Magnetic moments of TiCrPt4 (P63/mmc)

The starting structure is that of TiCo2 (P63/mmc), with the Ti on one of its sites replaced by Cr, and Co replaced by Pt.

Method
VASP relaxed the atoms and the lattice in PBE, with PBE PAW potentials (Ti_pv, Cr_pv, Pt), a 520 eV cutoff, Gaussian smearing of 0.1 eV and 6×6×2 k-points along the computed cell's own vectors. The spins are collinear and spin–orbit coupling is left out, so no moment has an orbital part. An atom's moment is the part within a sphere round it, so the atoms' moments needn't add up to the cell's. In a test, such moments on V to Ni lay typically 0.2 to 0.4 μB from measured ordered moments. In a test, a search of spin orders like the one below ended with antiparallel spins for three in four known antiferromagnets, and with parallel ones for seven in eight ferromagnets.

Computing times, on virtual CPUs of a shared server
Method | k-points | Work | Runs | Total CPU time
PBE (VASP) | 6×6×2 | 1 cell of 24 atoms, relaxed | 9 | 11 h
A total includes any relaxation, mostly from another method's geometry, and further runs for band edges, spin states, other properties or references, whose cells and meshes can differ.

A machine-learned potential finds that the relaxed structure, once disturbed, distorts and gains about 306 meV per atom or more. The PBE formation energy is against the pure elements, each relaxed by the same method, and has no fitted corrections. In a test on known compounds, such values lay typically 0.05 eV per atom from measured enthalpies, and over 0.18 in one case of ten. It doesn't show whether the crystal is stable against other compounds.

Structure
The crystal is hexagonal (P63/mmc). Its 24-atom cell in extended XYZ format, in Å:
24
Lattice="5.2308 0 0 -2.6154 4.53 0 0 0 16.9025" pbc="T T T"
Ti 2.615 1.51 2.667
Ti 0 3.02 14.235
Ti 0 3.02 11.119
Ti 2.615 1.51 5.784
Cr 0 0 15.368
Cr 0 0 1.535
Cr 0 0 6.916
Cr 0 0 9.986
Pt 2.615 1.51 14.785
Pt 0 3.02 2.117
Pt 0 3.02 6.334
Pt 2.615 1.51 10.568
Pt 2.615 0 0
Pt -1.308 2.265 0
Pt 1.308 2.265 0
Pt 2.615 0 8.451
Pt -1.308 2.265 8.451
Pt 1.308 2.265 8.451
Pt 2.615 3.059 12.677
Pt 1.274 0.735 12.677
Pt 3.957 0.735 12.677
Pt 0 1.471 4.226
Pt 1.342 3.795 4.226
Pt -1.342 3.795 4.226

Spin moments in μB, in the same order of atoms:
PBE: −0.25 0.25 −0.25 0.25 3.57 −3.57 3.57 −3.57 0.06 −0.06 0.06 −0.06 0.00 0.00 0.00 0.00 0.00 0.00 0.00 0.00 0.00 0.00 0.00 0.00

Results
Net spin moment of the 24-atom cell: PBE gives 0.00 μB
Formation energy: PBE gives −0.240 eV/atom
Volume: PBE gives 16.69 Å³ per atom

In PBE the state given has antiparallel spins that cancel, and no gap or one of under 0.1 eV. Its spins started with sizes of 3 μB on Cr. The crystal was first relaxed from a start with parallel spins, and two other patterns of signs were then tried at that geometry. The lower lay 112 meV per atom of Cr below the first state, so it was relaxed in its turn and is the one given. The first had parallel spins, with a net moment of 17.29 μB for this cell. An order that wasn't tried may lie lower. The relaxation kept the symmetry of the atoms and their starting spins. Any distortions of under 0.02 Å were then averaged out.